Crystal record: MnCoAlSi (F-43m)

The starting structure is that of Fe2AlSi (Fm-3m), with Fe replaced by equal parts of Mn and Co in one ordered arrangement.

Structure relaxed by PBEsol in the program Quantum ESPRESSO. Also run on that structure: r2SCAN (GPAW). Relaxed separately: the machine-learned potential MACE-MPA-0.

Computing times, on virtual CPUs of a shared server
Method | k-points | One run
PBEsol (Quantum ESPRESSO) | 11×11×11 | 69 s on 1 CPU
r2SCAN (GPAW) | 11×11×11 | not given
MACE-MPA-0 | n/a | under 1 s on 1 CPU
One run is the wall time to compute the 4-atom cell from scratch, at fixed geometry with those k-points, plus any analysis of its bands, orbitals and charges, which differs between methods.

The density of states is a broadened average over interpolated bands, and can be 20% or more from the value at the Fermi level itself. The orbitals' densities at the program's own Fermi level add up to more than the PBEsol density of states. Two such values in three are over 10% too low, and some by half. The properties listed below are for a state with no moment on Co or Mn. The formation energy's elemental references include antiferromagnetic fcc Mn. The Fermi velocity is from interpolated bands, which at times puts it 10 to 20% too low.

Property | Method and value
Formation energy (eV/atom) | PBEsol gives −0.488, MACE-MPA-0 gives −0.447
Volume per atom (Å³) | PBEsol gives 10.87, MACE-MPA-0 gives 11.18
Bulk modulus (GPa) | MACE-MPA-0 gives 184
Density of states at E_F (states/eV per atom) | PBEsol gives 0.73, r2SCAN gives 0.61
Shear modulus (GPa) | MACE-MPA-0 gives 96
Debye temperature from elasticity (K) | MACE-MPA-0 gives 580
Highest phonon at Γ (cm⁻¹) | PBEsol gives 381, MACE-MPA-0 gives 331
Mean Fermi velocity (10⁵ m/s) | PBEsol gives 3.2, r2SCAN gives 3.5

It has no band gap in PBEsol, and the states at the Fermi level are mainly Mn d and Co d.

At 0 K, PBEsol finds no imaginary vibration at the zone centre.

The crystal is cubic (F-43m). Its primitive cell in extended XYZ format, in Å:
4
Lattice="0 2.7908 2.7908 2.7908 0 2.7908 2.7908 2.7908 0" pbc="T T T"
Al 2.791 2.791 2.791
Si 0 0 0
Mn 1.395 1.395 1.395
Co 4.186 4.186 4.186